Ce3CoSn (Pm-3m)

This crystal was derived from La3CoSn (Pm-3m) by replacing La by Ce.

How was it computed?
The geometry is from PBEsol (our DFT code, 420 eV cutoff) under symmetry constraints. Single-point runs followed with PBEsol+SOC (VASP).

Computing times, on virtual CPUs of a shared AMD EPYC server
Method | k-points | One run
PBEsol (our DFT code) | 8×8×8 | 63 s on 1 CPU
PBEsol+SOC (VASP) | 8×8×8 | not given
r2SCAN (our DFT code) | 8×8×8 | 1.8 min on 1 CPU
mBEEF (VASP) | 8×8×8 | not given
One run is the wall time to compute the 5-atom cell from scratch, at fixed geometry with those k-points, plus any analysis of its bands, orbitals and charges, which differs between methods.

PBEsol: Without U the 4f levels lie too near the Fermi level. PBEsol+SOC: Without U the 4f levels lie too near the Fermi level; the spins' axis needn't be the easy one; such a functional's orbital moments tend to be too small, by 30 to 50% in metallic Fe and Co and several times over in CoO; the orbital moments and any gap depend on which of an open shell's states the run finds, which needn't be the lowest. Bulk Ce3CoSn was computed with parallel spins. At its relaxed geometry under PBEsol, the lower of two antiparallel starts ends within 15 meV per magnetic atom, so the true order is left open.

Where are the atoms?
The crystal is cubic (Pm-3m). Its primitive cell in JSON:
{"lattice_angstrom": [[-3.5675, 2.0597, 2.9129], [0.0, -4.1194, 2.9129], [3.5675, 2.0597, 2.9129]], "species": ["Co", "Sn", "Ce", "Ce", "Ce"], "fractional": [[0.5, 0.5, 0.5], [0.0, 0.0, 0.0], [0.0, 0.5, 0.5], [0.5, 0.0, 0.5], [0.5, 0.5, 0.0]]}

What does the calculation predict?
Property | Method and value
Formation energy (eV/atom) | PBEsol gives −0.291
Spin moment per atom (μB) | PBEsol gives 0.36, PBEsol+SOC gives 0.30
Volume per atom (Å³) | PBEsol gives 25.68
Bulk modulus (GPa) | PBEsol gives 65

It has no band gap in PBEsol, and the states at the Fermi level are mainly Ce f. mBEEF in the program VASP disagrees on the spin moment per atom, giving 0.70 μB. r2SCAN in our DFT code disagrees on the spin moment per atom, giving 0.63 μB. Local-orbital PBEsol in the program CP2K has no result, as it didn't converge within the allowed steps. The hybrid HSE06 in the program VASP has no result, as it failed a test of convergence.

What is known of its stability?
At 0 K, PBEsol finds no imaginary vibration at the zone centre.